Relaxed structures: Cd3HgZn3S7

One point defect at a time was put into Cd3HgZn3S7: Zn vacancy (site 1 of 3); Cd-on-Zn antisite (site 3 of 3); Cd vacancy (site 2 of 3). The perfect cell has 42 atoms. Its lattice was held, and the atoms relaxed.

A neutral Zn vacancy (site 1 of 3) in Cd3HgZn3S7 (R3m), 42-atom cell, spin-polarized, relaxed in r2SCAN:
41
Lattice="5.9907 -3.4587 0 -5.9907 -3.4587 0 -1.9969 -1.1529 -23.1918" pbc="T T T"
Zn -3.995 -4.613 -23.027
Zn -1.999 -1.154 -23.027
S -3.828 -6.822 -22.297
S -5.992 -3.655 -22.296
S -2.167 -3.362 -22.296
Zn -0.002 -6.913 -20.009
Zn -1.993 -3.463 -20.009
Zn 1.99 -3.463 -20.01
S -1.985 -5.758 -19.268
S 1.982 -5.758 -19.267
S -0.002 -2.322 -19.267
Cd -1.993 -5.763 -16.74
Cd 1.993 -5.763 -16.739
Cd -0.001 -2.31 -16.739
S -3.994 -4.612 -15.735
S 0 -4.612 -15.725
S -1.997 -1.153 -15.735
Zn -3.993 -4.612 -13.416
Zn 0.001 -4.611 -13.409
Zn 3.993 -4.611 -13.416
S -5.99 -3.46 -12.699
S -1.997 -3.458 -12.699
S 1.998 -3.458 -12.694
Cd -5.99 -3.458 -10.166
Cd -1.996 -3.458 -10.166
Cd 2 -3.457 -10.157
S -1.992 -5.762 -9.155
S -3.993 -2.308 -9.157
S -0.001 -2.304 -9.157
Hg -1.992 -5.761 -6.625
Hg -3.991 -2.305 -6.629
Hg 0.002 -2.304 -6.629
S -3.992 -4.618 -5.568
S 0.012 -4.605 -5.565
S 3.989 -4.606 -5.568
Cd -3.995 -4.735 -3.003
Cd 0.103 -4.552 -3
Cd 3.887 -4.551 -3.003
S -5.992 -3.46 -2.168
S -1.999 -3.459 -2.168
S 1.995 -3.46 -1.839

A neutral Zn vacancy (site 1 of 3) in Cd3HgZn3S7 (R3m), 42-atom cell, spin-polarized, relaxed in PBEsol (doubtful):
41
Lattice="5.9479 -3.434 0 -5.9479 -3.434 0 -1.9826 -1.1447 -22.9741" pbc="T T T"
Zn -3.966 -4.579 -22.757
Zn -1.983 -1.146 -22.757
S -3.865 -6.81 -22.124
S -5.949 -3.551 -22.124
S -2.084 -3.377 -22.124
Zn -5.95 -3.435 -19.846
Zn -1.985 -3.436 -19.846
Zn 1.979 -3.436 -19.846
S -1.974 -5.718 -19.099
S 1.969 -5.718 -19.098
S -0.002 -2.303 -19.098
Cd -1.98 -5.722 -16.598
Cd 1.979 -5.722 -16.598
Cd -0.001 -2.293 -16.598
S -3.966 -4.579 -15.596
S 0 -4.579 -15.588
S -1.984 -1.145 -15.596
Zn -3.965 -4.58 -13.291
Zn 0.001 -4.578 -13.284
Zn 3.964 -4.578 -13.291
S -5.948 -3.435 -12.577
S -1.983 -3.433 -12.577
S 1.984 -3.433 -12.571
Cd -5.946 -3.433 -10.066
Cd -1.981 -3.433 -10.066
Cd 1.985 -3.432 -10.056
S -1.977 -5.72 -9.06
S -3.964 -2.291 -9.062
S -0.001 -2.287 -9.062
Hg -1.973 -5.718 -6.551
Hg -3.963 -2.294 -6.553
Hg -0.003 -2.285 -6.553
S -3.963 -4.588 -5.51
S 0.013 -4.571 -5.507
S 3.958 -4.572 -5.51
Cd -3.966 -4.7 -2.961
Cd 0.102 -4.52 -2.958
Cd 3.86 -4.518 -2.961
S -5.949 -3.435 -2.135
S -1.984 -3.434 -2.135
S 1.981 -3.435 -1.807

A neutral Cd-on-Zn antisite (site 3 of 3) in Cd3HgZn3S7 (R3m), 42-atom cell, relaxed in r2SCAN:
42
Lattice="5.9907 -3.4587 0 -5.9907 -3.4587 0 -1.9969 -1.1529 -23.1918" pbc="T T T"
Zn -3.981 -4.619 -23.012
Zn 0 -4.597 -23.012
Zn -2.01 -1.16 -23.012
S -5.991 -3.459 -22.417
S -1.997 -3.459 -22.29
S 1.997 -3.459 -22.29
Zn -1.997 -3.459 -19.956
Zn 1.997 -3.459 -19.956
Cd -5.991 -3.459 -19.901
S -2.128 -5.689 -19.18
S 0 -2.458 -19.18
S -3.862 -2.23 -19.181
Cd -2.022 -5.75 -16.658
Cd -3.968 -2.291 -16.659
Cd 0 -2.335 -16.658
S -4.015 -4.599 -15.687
S 0 -4.637 -15.687
S -1.976 -1.141 -15.687
Zn -3.999 -4.608 -13.371
Zn 0 -4.618 -13.371
Zn -1.992 -1.15 -13.371
S -5.991 -3.459 -12.675
S -1.996 -3.459 -12.693
S 1.997 -3.458 -12.693
Cd -1.99 -3.463 -10.163
Cd 1.997 -3.451 -10.163
Cd -5.997 -3.463 -10.146
S -2 -5.763 -9.175
S -3.991 -2.304 -9.199
S 0 -2.31 -9.175
Hg -1.999 -5.763 -6.653
Hg -3.991 -2.304 -6.691
Hg 0 -2.308 -6.653
S -3.995 -4.602 -5.621
S 0.008 -4.618 -5.621
S -2.003 -1.157 -5.621
Cd -3.994 -4.597 -3.106
Cd 0.013 -4.619 -3.106
Cd -2.01 -1.16 -3.106
S -6.005 -3.467 -2.137
S -1.983 -3.467 -2.138
S 1.997 -3.443 -2.138

A neutral Cd-on-Zn antisite (site 3 of 3) in Cd3HgZn3S7 (R3m), 42-atom cell, relaxed in PBEsol:
42
Lattice="5.9479 -3.434 0 -5.9479 -3.434 0 -1.9826 -1.1447 -22.9741" pbc="T T T"
Zn -3.952 -4.586 -22.796
Zn 0 -4.563 -22.796
Zn -1.996 -1.152 -22.796
S -5.948 -3.434 -22.211
S -1.982 -3.434 -22.085
S 1.983 -3.434 -22.085
Zn -1.983 -3.434 -19.763
Zn 1.983 -3.434 -19.763
Cd -5.948 -3.434 -19.714
S -2.108 -5.651 -18.999
S 0 -2.434 -18.999
S -3.84 -2.217 -18.999
Cd -2.007 -5.709 -16.499
Cd -3.941 -2.275 -16.5
Cd 0 -2.318 -16.499
S -3.986 -4.566 -15.542
S 0 -4.603 -15.542
S -1.962 -1.133 -15.542
Zn -3.97 -4.576 -13.237
Zn 0 -4.585 -13.237
Zn -1.978 -1.142 -13.237
S -5.949 -3.434 -12.553
S -1.982 -3.434 -12.571
S 1.983 -3.433 -12.571
Cd -1.977 -3.437 -10.063
Cd 1.983 -3.428 -10.063
Cd -5.953 -3.437 -10.047
S -1.986 -5.722 -9.088
S -3.962 -2.288 -9.108
S 0 -2.293 -9.088
Hg -1.985 -5.722 -6.589
Hg -3.963 -2.288 -6.62
Hg 0 -2.292 -6.589
S -3.967 -4.57 -5.575
S 0.007 -4.584 -5.575
S -1.988 -1.148 -5.575
Cd -3.965 -4.565 -3.083
Cd 0.012 -4.586 -3.083
Cd -1.995 -1.152 -3.083
S -5.961 -3.442 -2.127
S -1.969 -3.442 -2.128
S 1.983 -3.419 -2.128

A neutral Cd vacancy (site 2 of 3) in Cd3HgZn3S7 (R3m), 42-atom cell, spin-polarized, relaxed in r2SCAN:
41
Lattice="5.9907 -3.4587 0 -5.9907 -3.4587 0 -1.9969 -1.1529 -23.1918" pbc="T T T"
Zn -3.994 -4.612 -22.97
Zn 0 -4.611 -22.97
Zn -1.997 -1.153 -22.978
S -5.992 -3.459 -22.267
S -1.997 -3.458 -22.267
S 1.998 -3.459 -22.267
Zn -5.992 -3.459 -19.92
Zn -1.997 -3.458 -19.92
Zn 1.998 -3.459 -19.92
S -1.997 -5.764 -19.209
S -3.994 -2.306 -19.209
S 0 -2.306 -19.209
Cd -1.99 -5.769 -16.649
Cd -4.001 -2.31 -16.649
Cd 0 -2.298 -16.649
S -3.99 -4.614 -15.666
S 0 -4.607 -15.666
S -2.001 -1.155 -15.666
Zn -4.015 -4.599 -13.301
Zn 0 -4.636 -13.301
Zn -1.976 -1.141 -13.3
S -5.991 -3.459 -12.688
S -1.997 -3.459 -12.637
S 1.997 -3.459 -12.637
Cd -1.996 -3.458 -10.062
Cd 1.997 -3.458 -10.062
S -1.821 -5.866 -9.266
S -4.169 -2.407 -9.265
S 0.001 -2.103 -9.266
Hg -2.032 -5.744 -6.84
Hg -3.959 -2.286 -6.838
Hg 0 -2.346 -6.84
S -3.999 -4.609 -5.655
S 0 -4.617 -5.655
S -1.992 -1.15 -5.655
Cd -3.989 -4.615 -3.125
Cd 0 -4.606 -3.125
Cd -2.002 -1.156 -3.125
S -5.991 -3.459 -2.125
S -1.997 -3.459 -2.113
S 1.997 -3.459 -2.113

A neutral Cd vacancy (site 2 of 3) in Cd3HgZn3S7 (R3m), 42-atom cell, spin-polarized, relaxed in PBEsol:
41
Lattice="5.9479 -3.434 0 -5.9479 -3.434 0 -1.9826 -1.1447 -22.9741" pbc="T T T"
Zn -3.965 -4.579 -22.762
Zn 0 -4.579 -22.762
Zn -1.983 -1.145 -22.771
S -5.949 -3.435 -22.065
S -1.983 -3.433 -22.065
S 1.983 -3.435 -22.065
Zn -5.949 -3.434 -19.728
Zn -1.983 -3.433 -19.727
Zn 1.983 -3.434 -19.727
S -1.983 -5.723 -19.024
S -3.966 -2.289 -19.024
S 0 -2.29 -19.024
Cd -1.976 -5.727 -16.486
Cd -3.971 -2.293 -16.486
Cd 0 -2.282 -16.486
S -3.961 -4.581 -15.513
S 0 -4.574 -15.513
S -1.986 -1.147 -15.513
Zn -4.008 -4.553 -13.152
Zn 0.001 -4.628 -13.152
Zn -1.939 -1.12 -13.152
S -5.947 -3.434 -12.488
S -1.982 -3.434 -12.515
S 1.983 -3.434 -12.515
Cd -1.982 -3.434 -9.957
Cd 1.983 -3.434 -9.957
S -1.789 -5.835 -9.19
S -4.157 -2.4 -9.19
S 0.001 -2.066 -9.19
Hg -2.015 -5.706 -6.778
Hg -3.935 -2.272 -6.777
Hg -0.001 -2.326 -6.778
S -3.97 -4.577 -5.62
S -0.001 -4.584 -5.62
S -1.979 -1.143 -5.62
Cd -3.961 -4.582 -3.113
Cd -0.001 -4.573 -3.113
Cd -1.988 -1.148 -3.113
S -5.948 -3.434 -2.123
S -1.983 -3.434 -2.111
S 1.982 -3.434 -2.111
